Relaxed structures: CoO

In CoO, every Co atom was replaced by Mn or Zn. Each began in the structure of CoO, and the atoms and the lattice relaxed within its symmetry.

CoO (R3m), spin-polarized, relaxed in TM (VASP):
{"group": "R3m", "cell": {"a": 3.21, "c": 7.619}, "sites": [["Co", "3a", 0, 0, 0.9994], ["O", "3a", 0, 0, 0.7506]]}

MnO (R3m), spin-polarized, relaxed in PBEsol (our DFT code):
{"group": "R3m", "cell": {"a": 3.355, "c": 7.464}, "sites": [["Mn", "3a", 0, 0, 0.0041], ["O", "3a", 0, 0, 0.7459]]}

MnO (R3m), spin-polarized, relaxed in TM (VASP):
{"group": "R3m", "cell": {"a": 3.394, "c": 7.615}, "sites": [["Mn", "3a", 0, 0, 0.0046], ["O", "3a", 0, 0, 0.7454]]}

MnO (R3m), spin-polarized, relaxed in r2SCAN (our DFT code):
{"group": "R3m", "cell": {"a": 3.377, "c": 7.835}, "sites": [["Mn", "3a", 0, 0, 0.0017], ["O", "3a", 0, 0, 0.7483]]}

MnO (R3m), spin-polarized, relaxed in HSE06 (our DFT code):
{"group": "R3m", "cell": {"a": 3.386, "c": 7.986}, "sites": [["Mn", "3a", 0, 0, 0.9989], ["O", "3a", 0, 0, 0.2511]]}

ZnO (F-43m), relaxed in HISS (our DFT code):
{"group": "F-43m", "cell": {"a": 4.539}, "sites": [["O", "4a", 0, 0, 0], ["Zn", "4c", 0.25, 0.25, 0.25]]}

MnO (R3m), held on the lattice of CoO, spin-polarized, relaxed in PBEsol (our DFT code):
{"group": "R3m", "cell": {"a": 3.138, "c": 14.868}, "sites": [["Mn", "3a", 0, 0, 0.0005], ["Mn", "3a", 0, 0, 0.5005], ["O", "3a", 0, 0, 0.1245], ["O", "3a", 0, 0, 0.6245]]}

MnO (R3m), held on the lattice of CoO, spin-polarized, relaxed in TM (VASP):
{"group": "R3m", "cell": {"a": 3.21, "c": 15.239}, "sites": [["Mn", "3a", 0, 0, 0.0004], ["Mn", "3a", 0, 0, 0.5], ["O", "3a", 0, 0, 0.125], ["O", "3a", 0, 0, 0.6246]]}
